Relaxed structures: USi2

Films of USi2 with (100) faces were cut to different thicknesses. Each has the bulk's composition, and bare surfaces. The in-plane lattice was held at the bulk's, and all atoms relaxed.

USi2 (I41/amd), relaxed in r2SCAN (our DFT code):
{"group": "I4_1/amd", "origin": 2, "cell": {"a": 3.865, "c": 14.084}, "sites": [["Si", "8e", 0, 0.25, 0.7935], ["U", "4b", 0, 0.25, 0.375]]}

USi2 (I41/amd), relaxed in BEEF-vdW (VASP):
{"group": "I4_1/amd", "origin": 2, "cell": {"a": 3.894, "c": 14.05}, "sites": [["Si", "8e", 0, 0.25, 0.7931], ["U", "4b", 0, 0.25, 0.375]]}

USi2 (I41/amd), relaxed in r2SCAN+SOC (our DFT code):
{"group": "I4_1/amd", "origin": 2, "cell": {"a": 3.874, "c": 14.088}, "sites": [["Si", "8e", 0, 0.25, 0.7933], ["U", "4b", 0, 0.25, 0.375]]}

The (100) surface of USi2 (I41/amd), 3.8 Å film, relaxed in r2SCAN (our DFT code):
12
Lattice="14.0857 0 0 0 3.8649 0 0 0 14.9247" pbc="T T F"
Si 9.296 0 6.362
Si 1.268 1.932 6.362
U 3.248 0 6.752
Si 11.708 0 6.846
U 7.316 1.932 6.752
Si 12.942 1.932 6.846
Si 5.899 0 8.079
Si 4.665 1.932 8.079
U 0.273 0 8.173
U 10.291 1.932 8.173
Si 8.311 0 8.563
Si 2.253 1.932 8.563

The (100) surface of USi2 (I41/amd), 3.8 Å film, relaxed in PBEsol (our DFT code):
12
Lattice="13.9807 0 0 0 3.8487 0 0 0 14.9247" pbc="T T F"
Si 9.126 0 6.317
Si 1.36 1.924 6.317
Si 11.594 0 6.535
Si 12.873 1.924 6.535
U 3.295 0 6.915
U 7.191 1.924 6.915
U 0.2 0 8.009
U 10.285 1.924 8.009
Si 5.882 0 8.39
Si 4.603 1.924 8.39
Si 8.35 0 8.607
Si 2.136 1.924 8.607

The (100) surface of USi2 (I41/amd), 3.8 Å film, relaxed in BEEF-vdW (VASP):
12
Lattice="14.0496 0 0 0 3.8936 0 0 0 14.9247" pbc="T T F"
Si 9.208 0 6.32
Si 1.329 1.947 6.32
Si 11.664 0 6.585
Si 12.923 1.947 6.585
U 3.31 0 6.836
U 7.228 1.947 6.836
U 0.203 0 8.089
U 10.334 1.947 8.089
Si 5.898 0 8.34
Si 4.639 1.947 8.34
Si 8.354 0 8.604
Si 2.183 1.947 8.604

The (100) surface of USi2 (I41/amd), 3.8 Å film, relaxed in r2SCAN+SOC (our DFT code):
12
Lattice="14.0924 0 0 0 3.8737 0 0 0 14.9247" pbc="T T F"
Si 9.277 0 6.35
Si 1.292 1.937 6.35
U 3.277 0 6.761
Si 11.712 0 6.78
U 7.293 1.937 6.761
Si 12.949 1.937 6.78
Si 5.903 0 8.145
Si 4.666 1.937 8.145
U 0.247 0 8.164
U 10.323 1.937 8.164
Si 8.338 0 8.574
Si 2.231 1.937 8.574

The (100) surface of USi2 (I41/amd), 5.8 Å film, relaxed in r2SCAN (our DFT code):
18
Lattice="14.0857 0 0 0 3.8649 0 0 0 16.8494" pbc="T T F"
Si 9.325 0 6.326
Si 1.239 1.932 6.326
Si 11.686 0 6.53
Si 12.964 1.932 6.53
U 3.35 0 6.803
U 7.214 1.932 6.803
U 0.027 0 8.425
Si 5.93 0 8.425
Si 8.37 0 8.425
Si 2.194 1.932 8.425
Si 4.634 1.932 8.425
U 10.538 1.932 8.425
U 3.35 0 10.046
U 7.214 1.932 10.046
Si 11.686 0 10.319
Si 12.964 1.932 10.319
Si 9.325 0 10.524
Si 1.239 1.932 10.524

The (100) surface of USi2 (I41/amd), 5.8 Å film, relaxed in PBEsol (our DFT code):
18
Lattice="13.9807 0 0 0 3.8487 0 0 0 16.8494" pbc="T T F"
Si 9.221 0 6.318
Si 1.264 1.924 6.318
Si 11.589 0 6.609
Si 12.877 1.924 6.609
U 3.36 0 6.781
U 7.126 1.924 6.781
U 0.053 0 8.425
Si 5.883 0 8.425
Si 8.282 0 8.425
Si 2.204 1.924 8.425
Si 4.603 1.924 8.425
U 10.433 1.924 8.425
U 3.36 0 10.069
U 7.126 1.924 10.069
Si 11.589 0 10.24
Si 12.877 1.924 10.24
Si 9.221 0 10.531
Si 1.264 1.924 10.531

The (100) surface of USi2 (I41/amd), 5.8 Å film, relaxed in BEEF-vdW (VASP):
18
Lattice="14.0496 0 0 0 3.8936 0 0 0 16.8494" pbc="T T F"
Si 9.285 0 6.302
Si 1.252 1.947 6.302
Si 11.656 0 6.504
Si 12.93 1.947 6.504
U 3.376 0 6.747
U 7.161 1.947 6.747
U 0.022 0 8.425
Si 5.912 0 8.425
Si 8.333 0 8.425
Si 2.204 1.947 8.425
Si 4.625 1.947 8.425
U 10.516 1.947 8.425
U 3.376 0 10.102
U 7.161 1.947 10.102
Si 11.656 0 10.345
Si 12.93 1.947 10.345
Si 9.285 0 10.548
Si 1.252 1.947 10.548

The (100) surface of USi2 (I41/amd), 5.8 Å film, relaxed in r2SCAN+SOC (our DFT code):
18
Lattice="14.0924 0 0 0 3.8737 0 0 0 16.8494" pbc="T T F"
Si 9.319 0 6.322
Si 1.251 1.937 6.322
Si 11.691 0 6.524
Si 12.97 1.937 6.524
U 3.374 0 6.753
U 7.195 1.937 6.753
U 0.044 0 8.425
Si 5.931 0 8.425
Si 8.346 0 8.425
Si 2.223 1.937 8.425
Si 4.638 1.937 8.425
U 10.525 1.937 8.425
U 3.374 0 10.097
U 7.195 1.937 10.097
Si 11.691 0 10.326
Si 12.97 1.937 10.326
Si 9.319 0 10.527
Si 1.251 1.937 10.527

The (100) surface of USi2 (I41/amd), 7.7 Å film, relaxed in r2SCAN (our DFT code):
24
Lattice="14.0857 0 0 0 3.8649 0 0 0 18.774" pbc="T T F"
Si 9.338 0 6.319
Si 1.227 1.932 6.319
Si 11.684 0 6.48
Si 12.966 1.932 6.48
U 3.382 0 6.709
U 7.182 1.932 6.709
Si 5.919 0 8.402
Si 8.274 0 8.391
Si 2.29 1.932 8.391
Si 4.646 1.932 8.402
U 0.018 0 8.497
U 10.546 1.932 8.497
U 3.503 0 10.277
U 7.061 1.932 10.277
Si 9.333 0 10.383
Si 11.688 0 10.372
Si 1.232 1.932 10.383
Si 12.962 1.932 10.372
U 0.14 0 12.065
U 10.425 1.932 12.065
Si 5.923 0 12.294
Si 4.641 1.932 12.294
Si 8.27 0 12.455
Si 2.295 1.932 12.455

The (100) surface of USi2 (I41/amd), 7.7 Å film, relaxed in PBEsol (our DFT code):
24
Lattice="13.9807 0 0 0 3.8487 0 0 0 18.774" pbc="T T F"
Si 9.204 0 6.302
Si 1.281 1.924 6.302
Si 11.579 0 6.543
Si 12.887 1.924 6.543
U 3.429 0 6.727
U 7.057 1.924 6.727
Si 8.204 0 8.393
Si 2.281 1.924 8.393
U 0.044 0 8.455
Si 5.871 0 8.48
Si 4.615 1.924 8.48
U 10.441 1.924 8.455
U 3.451 0 10.319
Si 11.605 0 10.294
U 7.034 1.924 10.319
Si 12.861 1.924 10.294
Si 9.272 0 10.381
Si 1.214 1.924 10.381
U 0.066 0 12.047
U 10.419 1.924 12.047
Si 5.897 0 12.231
Si 4.589 1.924 12.231
Si 8.271 0 12.472
Si 2.214 1.924 12.472

The (100) surface of USi2 (I41/amd), 7.7 Å film, relaxed in BEEF-vdW (VASP):
24
Lattice="14.0496 0 0 0 3.8936 0 0 0 18.774" pbc="T T F"
Si 9.282 0 6.278
Si 1.255 1.947 6.278
Si 11.65 0 6.455
Si 12.937 1.947 6.455
U 3.424 0 6.673
U 7.113 1.947 6.673
Si 5.898 0 8.431
Si 8.252 0 8.381
Si 2.285 1.947 8.381
Si 4.64 1.947 8.431
U 0.023 0 8.465
U 10.514 1.947 8.465
U 3.489 0 10.309
Si 11.664 0 10.343
U 7.048 1.947 10.309
Si 12.922 1.947 10.343
Si 9.31 0 10.393
Si 1.227 1.947 10.393
U 0.088 0 12.101
U 10.449 1.947 12.101
Si 5.912 0 12.319
Si 4.625 1.947 12.319
Si 8.28 0 12.496
Si 2.258 1.947 12.496

The (100) surface of USi2 (I41/amd), 7.7 Å film, relaxed in r2SCAN+SOC (our DFT code):
24
Lattice="14.0924 0 0 0 3.8737 0 0 0 18.774" pbc="T T F"
Si 9.333 0 6.306
Si 1.236 1.937 6.306
Si 11.69 0 6.48
Si 12.972 1.937 6.48
U 3.39 0 6.688
U 7.18 1.937 6.688
Si 5.917 0 8.403
Si 8.276 0 8.389
Si 2.293 1.937 8.389
Si 4.652 1.937 8.403
U 0.016 0 8.482
U 10.554 1.937 8.482
U 3.507 0 10.292
U 7.062 1.937 10.292
Si 9.339 0 10.385
Si 11.698 0 10.371
Si 1.23 1.937 10.385
Si 12.964 1.937 10.371
U 0.134 0 12.086
U 10.436 1.937 12.086
Si 5.926 0 12.294
Si 4.644 1.937 12.294
Si 8.282 0 12.468
Si 2.287 1.937 12.468
